Crystal record: SrCa5Nb2O8 (I4/mmm)

This crystal was modelled from Ca3VO4 (Pm-3m; itself made from Mg3VO4 by substitution) by replacing V by Nb, then replacing 16.7% of the Ca by Sr in an ordered pattern.

Structure relaxed by PBEsol in a DFT program. Relaxed separately: the machine-learned potential SevenNet-l3i5 and r2SCAN.

Computing times, on virtual CPUs of a shared Intel Xeon (Granite Rapids) server
Method | k-points | One run
PBEsol | 7×7×7 | 40 s on 1 CPU
r2SCAN | 7×7×7 | 88 s on 1 CPU
SevenNet-l3i5 | n/a | under 1 s on 1 CPU
One run is the wall time to compute the 16-atom cell from scratch, at fixed geometry with those k-points, plus any analysis of its bands, orbitals and charges, which differs between methods.

The density of states is a broadened average over interpolated bands, and can be 20% or more from the value at the Fermi level itself. The orbitals' densities at the program's own Fermi level add up to more than the PBEsol density of states. Two such values in three are over 10% too low, and some by half.

Property | PBEsol | SevenNet-l3i5 | r2SCAN
Formation energy (eV/atom) | −2.483 | −2.304 | −2.606
Volume per atom (Å³) | 12.76 | 13.65 | 13.09
Density of states within 0.4 eV of E_F (states/eV per atom) | 0.40 | n/a | 0.42

It has no band gap in PBEsol, and the states at the Fermi level are mainly Nb d.

At 0 K, PBEsol finds a vibration that is very soft or unstable. Its PBEsol energy of mixing from Ca3NbO4 and Sr3NbO4 in the Pm-3m structure is +11 meV/atom.

The crystal is tetragonal (I4/mmm). Its primitive cell in POSCAR format:
SrCa5Nb2O8
1.0
0 -4.6722 4.6722
4.6773 4.6722 0
0 4.6722 4.6722
O Sr Ca Nb
8 1 5 2
Direct
0.25 0.5 0.75
0.75 0.5 0.25
0.2564 0.5128 0.2436
0.7436 0.4872 0.7564
0.257 0 0.243
0.743 0 0.757
0.743 0 0.243
0.257 0 0.757
0 0 0.5
0.5 0 0
0.5 0.5 0
0 0.5 0.5
0 0.5 0
0.5 0.5 0.5
0 0 0
0.5 0 0.5